Relaxed structures: BiVO4

In BiVO4, one V atom in 6 was replaced by Ti, Nb or W. All runs used one cell of 36 atoms, in which the atoms and the lattice relaxed.

Ti substituting for V in BiVO4 (I41/amd), 1 in 6, relaxed in r2SCAN:
{"group": "I-4m2", "cell": {"a": 7.271, "c": 19.406}, "sites": [["Bi", "2b", 0, 0, 0.5], ["Bi", "2c", 0, 0.5, 0.25], ["Bi", "4e", 0, 0, 0.1652], ["Bi", "4f", 0, 0.5, 0.5878], ["O", "8i", 0, 0.1811, 0.2766], ["O", "8i", 0, 0.1815, 0.6106], ["O", "8i", 0, 0.1816, 0.944], ["O", "8i", 0, 0.3135, 0.8122], ["O", "8i", 0, 0.3171, 0.4717], ["O", "8i", 0, 0.318, 0.1401], ["Ti", "2d", 0, 0.5, 0.75], ["V", "2a", 0, 0, 0], ["V", "4e", 0, 0, 0.333], ["V", "4f", 0, 0.5, 0.0833]]}

Ti substituting for V in BiVO4 (I41/amd), 1 in 6, relaxed in PBEsol:
{"group": "I-4m2", "cell": {"a": 7.273, "c": 19.291}, "sites": [["Bi", "2b", 0, 0, 0.5], ["Bi", "2c", 0, 0.5, 0.25], ["Bi", "4e", 0, 0, 0.1654], ["Bi", "4f", 0, 0.5, 0.5872], ["O", "8i", 0, 0.1812, 0.2764], ["O", "8i", 0, 0.1815, 0.6102], ["O", "8i", 0, 0.1818, 0.9438], ["O", "8i", 0, 0.3133, 0.8123], ["O", "8i", 0, 0.3174, 0.4722], ["O", "8i", 0, 0.3181, 0.1404], ["Ti", "2d", 0, 0.5, 0.75], ["V", "2a", 0, 0, 0], ["V", "4e", 0, 0, 0.3331], ["V", "4f", 0, 0.5, 0.0833]]}

Nb substituting for V in BiVO4 (I41/amd), 1 in 6, relaxed in r2SCAN:
{"group": "I-4m2", "cell": {"a": 7.329, "c": 19.504}, "sites": [["Bi", "2b", 0, 0, 0.5], ["Bi", "2d", 0, 0.5, 0.75], ["Bi", "4e", 0, 0, 0.1702], ["Bi", "4f", 0, 0.5, 0.0854], ["Nb", "2a", 0, 0, 0], ["O", "8i", 0, 0.1802, 0.3899], ["O", "8i", 0, 0.1809, 0.722], ["O", "8i", 0, 0.1894, 0.0619], ["O", "8i", 0, 0.3189, 0.1947], ["O", "8i", 0, 0.319, 0.8604], ["O", "8i", 0, 0.3193, 0.5277], ["V", "2c", 0, 0.5, 0.25], ["V", "4e", 0, 0, 0.3342], ["V", "4f", 0, 0.5, 0.5836]]}

Nb substituting for V in BiVO4 (I41/amd), 1 in 6, relaxed in PBEsol:
{"group": "I-4m2", "cell": {"a": 7.329, "c": 19.386}, "sites": [["Bi", "2b", 0, 0, 0.5], ["Bi", "2c", 0, 0.5, 0.25], ["Bi", "4e", 0, 0, 0.1648], ["Bi", "4f", 0, 0.5, 0.5798], ["Nb", "2d", 0, 0.5, 0.75], ["O", "8i", 0, 0.1806, 0.2773], ["O", "8i", 0, 0.1811, 0.6101], ["O", "8i", 0, 0.1813, 0.9444], ["O", "8i", 0, 0.3107, 0.8122], ["O", "8i", 0, 0.319, 0.4722], ["O", "8i", 0, 0.3197, 0.1404], ["V", "2a", 0, 0, 0], ["V", "4e", 0, 0, 0.3336], ["V", "4f", 0, 0.5, 0.0843]]}

W substituting for V in BiVO4 (I41/amd), 1 in 6, spin-polarized, relaxed in r2SCAN:
{"group": "I-4m2", "cell": {"a": 7.339, "c": 19.576}, "sites": [["Bi", "2b", 0, 0, 0.5], ["Bi", "2c", 0, 0.5, 0.25], ["Bi", "4e", 0, 0, 0.1658], ["Bi", "4f", 0, 0.5, 0.5708], ["O", "8i", 0, 0.1799, 0.2772], ["O", "8i", 0, 0.1805, 0.9441], ["O", "8i", 0, 0.1807, 0.6105], ["O", "8i", 0, 0.3107, 0.806], ["O", "8i", 0, 0.3179, 0.1413], ["O", "8i", 0, 0.3211, 0.4739], ["V", "2a", 0, 0, 0], ["V", "4e", 0, 0, 0.3339], ["V", "4f", 0, 0.5, 0.0863], ["W", "2d", 0, 0.5, 0.75]]}

W substituting for V in BiVO4 (I41/amd), 1 in 6, spin-polarized, relaxed in PBEsol:
{"group": "I-4m2", "cell": {"a": 7.329, "c": 19.468}, "sites": [["Bi", "2b", 0, 0, 0.5], ["Bi", "2c", 0, 0.5, 0.25], ["Bi", "4e", 0, 0, 0.1652], ["Bi", "4f", 0, 0.5, 0.5726], ["O", "8i", 0, 0.18, 0.2769], ["O", "8i", 0, 0.1806, 0.9432], ["O", "8i", 0, 0.1816, 0.6098], ["O", "8i", 0, 0.3114, 0.8071], ["O", "8i", 0, 0.3187, 0.1412], ["O", "8i", 0, 0.3206, 0.4731], ["V", "2a", 0, 0, 0], ["V", "4e", 0, 0, 0.3339], ["V", "4f", 0, 0.5, 0.0858], ["W", "2d", 0, 0.5, 0.75]]}
